Computed properties of Zr4MgAlC2 (P-6m2)

This crystal was modelled from Ti4CdAlC2 (P-6m2; itself made from Ti2AlC by substitution) by replacing Ti by Zr, then replacing Cd by Mg.

Method
Structure relaxed by PBE in the program VASP. Relaxed separately: the machine-learned potential PET-OMat-S.

Computing times, on virtual CPUs of a shared server
Method | k-points | One run
PBE (VASP) | 12×12×3 | 3.2 min on 1 CPU
PET-OMat-S | n/a | under 1 s on 1 CPU
One run is the wall time to compute the 8-atom cell from scratch, at fixed geometry with those k-points, plus any analysis of its bands, orbitals and charges, which differs between methods.

The density of states is a broadened average over interpolated bands, and can be 20% or more from the value at the Fermi level itself. The formation energy's elemental references include diamond-cubic C.

Structure
The crystal is hexagonal, P-6m2 (No. 187), with a = 3.324 Å, c = 15.276 Å. Its sites are C 2h (1/3, 2/3, 0.2392); Al 1a (0, 0, 0); Zr 2i (2/3, 1/3, 0.1562), 2g (0, 0, 0.3207); Mg 1f (2/3, 1/3, 1/2).

Properties
Method | Formation energy (eV/atom) | Volume per atom (Å³) | Bulk modulus (GPa) | Density of states at E_F (states/eV per atom)
PBE | −0.606 | 18.28 | n/a | 0.62
PET-OMat-S | −0.604 | 18.20 | 96 | n/a

It has no band gap in PBE, and the states at the Fermi level are mainly Zr d.

Stability
At 0 K, PET-OMat-S finds it unstable, with imaginary vibration in a supercell of 32 atoms (down to 93i cm⁻¹).